Relaxed structures: BaLaFeBiO6

One point defect at a time was put into BaLaFeBiO6: O vacancy (site 2 of 4); Bi interstitial; H interstitial. The perfect cell has 30 atoms. Its lattice was held, and the atoms relaxed.

A neutral O vacancy (site 2 of 4) in BaLaFeBiO6 (Cm), 30-atom cell, spin-polarized, relaxed in r2SCAN:
29
Lattice="-3.3705 0 4.8305 6.6944 0 4.8157 5.0324 8.8056 -0.0074" pbc="T T T"
O 2.759 4.35 0.25
Fe 1.708 2.923 1.122
O 0.471 1.77 2.106
O 5.504 7.035 2.098
La 3.454 5.565 2.298
O 3.075 2.972 2.546
Bi -0.174 0 3.448
Bi 5.095 2.866 3.594
O 1.814 0 4.032
O 7.232 2.927 4.321
O 2.2 5.878 4.329
Ba 1.684 2.812 4.77
Ba 6.716 5.993 4.762
Ba 6.641 0 4.872
O 4.421 4.456 5.073
O 4.39 7.405 5.15
O -0.642 1.401 5.157
O 4.427 1.348 5.714
O 9.46 7.457 5.706
Fe 3.37 5.883 5.946
Fe 3.354 0 6.288
La -0.061 0 6.987
O 2.121 1.219 6.96
O 2.284 4.346 6.99
O 7.317 4.46 6.982
O 7.153 7.586 6.953
La 5.116 3.24 7.121
O 4.737 5.834 7.369
Bi 6.757 5.939 8.417

A neutral O vacancy (site 2 of 4) in BaLaFeBiO6 (Cm), 30-atom cell, spin-polarized, relaxed in PBEsol:
29
Lattice="-3.3262 0 4.8322 6.6485 0 4.8468 4.9874 8.7165 0.0073" pbc="T T T"
Ba -0.029 0 0.075
O 2.731 4.316 0.295
Fe 1.69 2.898 1.131
O 0.475 1.758 2.079
O 5.462 6.958 2.087
La 3.423 5.491 2.317
O 3.021 2.927 2.558
Bi -0.158 0 3.442
Bi 5.049 2.806 3.634
O 1.849 0 4.016
O 7.189 2.917 4.366
O 2.202 5.8 4.359
Ba 1.676 2.793 4.796
Ba 6.664 5.924 4.804
O 4.393 4.4 5.134
O -0.615 1.395 5.151
O 4.372 7.322 5.158
O 4.44 1.336 5.77
O 9.427 7.38 5.777
Fe 3.351 5.819 5.97
Fe 3.366 0 6.326
O 2.117 1.21 6.939
O 7.104 7.506 6.946
La -0.04 0 6.975
O 2.259 4.298 7.02
O 7.247 4.419 7.027
La 5.085 3.225 7.157
O 4.682 5.789 7.398
Bi 6.71 5.911 8.474

A neutral Bi interstitial in BaLaFeBiO6 (Cm), 30-atom cell, spin-polarized, relaxed in r2SCAN:
31
Lattice="-3.3705 0 4.8305 6.6944 0 4.8157 5.0324 8.8056 -0.0074" pbc="T T T"
Fe 1.771 3.057 1.107
O 0.713 1.692 2.089
O 5.746 7.114 2.081
O 3.107 3.218 2.491
La 3.571 5.653 2.458
Bi 0.138 0 3.414
Bi 5.109 2.931 3.567
O 2.309 0 4.062
O 7.196 2.907 4.377
O 2.164 5.899 4.384
Ba 1.732 2.959 4.726
Ba 6.765 5.846 4.719
O -0.588 4.226 4.814
O 4.444 4.58 4.806
Bi 4.212 0 4.886
O -0.632 1.5 4.94
O 4.4 7.306 4.933
Ba -2.793 0 4.959
O 4.113 1.996 5.618
O 9.145 6.809 5.611
Fe 3.433 5.749 5.93
La -0.166 0 6.694
O 1.722 1.301 6.782
O 6.754 7.505 6.775
O 2.322 4.416 6.91
O 7.355 4.389 6.902
Fe 2.948 0 7.023
O 4.774 0 7.324
La 5.233 3.153 7.281
O 4.769 5.587 7.314
Bi 6.771 5.875 8.39

A neutral Bi interstitial in BaLaFeBiO6 (Cm), 30-atom cell, spin-polarized, relaxed in PBEsol:
31
Lattice="-3.3262 0 4.8322 6.6485 0 4.8468 4.9874 8.7165 0.0073" pbc="T T T"
Fe 1.774 3.068 1.111
O 0.821 1.751 2.055
O 5.808 6.966 2.062
O 3.063 3.217 2.44
La 3.607 5.618 2.532
Bi 0.123 0 3.386
Bi 5.106 2.83 3.603
O 2.231 0 4.046
O 7.159 2.91 4.5
O 2.171 5.806 4.493
Ba 1.749 2.944 4.744
O -0.588 4.132 4.774
O 4.399 4.584 4.782
Ba 6.737 5.773 4.751
O -0.58 1.454 4.854
O 4.408 7.262 4.861
Ba -2.8 0 4.989
Bi 4.066 0 5.055
O 4.159 2.088 5.654
O 9.146 6.628 5.662
Fe 3.435 5.649 5.951
La -0.18 0 6.689
O 1.672 1.302 6.737
O 6.659 7.415 6.744
O 2.314 4.339 6.946
O 7.302 4.377 6.953
Fe 2.844 0 7.184
O 4.724 5.499 7.279
O 4.663 0 7.408
La 5.268 3.098 7.371
Bi 6.767 5.886 8.443

A neutral H interstitial in BaLaFeBiO6 (Cm), 30-atom cell, spin-polarized, relaxed in r2SCAN:
31
Lattice="-3.3705 0 4.8305 6.6944 0 4.8157 5.0324 8.8056 -0.0074" pbc="T T T"
Ba 0.016 0 0.071
O 2.751 4.417 0.267
Fe 1.71 2.972 1.144
O 0.498 1.695 2.118
O 5.531 7.11 2.111
La 3.461 5.717 2.296
O 3.1 3.051 2.554
O -1.919 0 2.818
Bi 0.054 0 3.496
Bi 5.066 2.881 3.584
O 2.5 0 4.159
H 3.457 0 4.342
O 7.181 2.982 4.336
O 2.149 5.823 4.343
Ba 1.713 2.955 4.768
Ba 6.746 5.85 4.761
O -0.642 1.502 5.132
O 4.412 4.389 5.09
O 4.39 7.303 5.125
O 4.456 1.483 5.328
O 9.488 7.323 5.32
Fe 3.372 5.834 5.967
Fe 3.498 0 6.284
La 0.082 0 6.788
O 2.163 1.281 6.927
O 7.196 7.525 6.919
O 7.288 4.328 6.966
O 2.256 4.477 6.973
La 5.122 3.089 7.119
O 4.761 5.754 7.377
Bi 6.728 5.924 8.407

A neutral H interstitial in BaLaFeBiO6 (Cm), 30-atom cell, spin-polarized, relaxed in PBEsol:
31
Lattice="-3.3262 0 4.8322 6.6485 0 4.8468 4.9874 8.7165 0.0073" pbc="T T T"
Ba 0.006 0 0.114
O 2.738 4.42 0.325
Fe 1.71 2.949 1.149
O 0.517 1.685 2.09
O 5.504 7.032 2.097
La 3.434 5.652 2.317
O 3.05 3.044 2.558
O -1.953 0 2.896
Bi 0.058 0 3.501
Bi 5.039 2.83 3.606
O 2.434 0 4.027
H 3.349 0 4.407
O 7.186 2.983 4.385
O 2.198 5.734 4.378
Ba 1.721 2.948 4.782
Ba 6.708 5.768 4.789
O -0.573 1.513 5.131
O 4.415 7.204 5.138
O 4.399 4.297 5.164
O 4.393 1.374 5.434
O 9.38 7.342 5.441
Fe 3.371 5.768 5.989
Fe 3.486 0 6.333
La 0.128 0 6.772
O 2.192 1.244 6.852
O 7.179 7.473 6.859
O 7.219 4.296 7.012
O 2.232 4.421 7.005
La 5.096 3.065 7.156
O 4.711 5.672 7.397
Bi 6.7 5.887 8.445
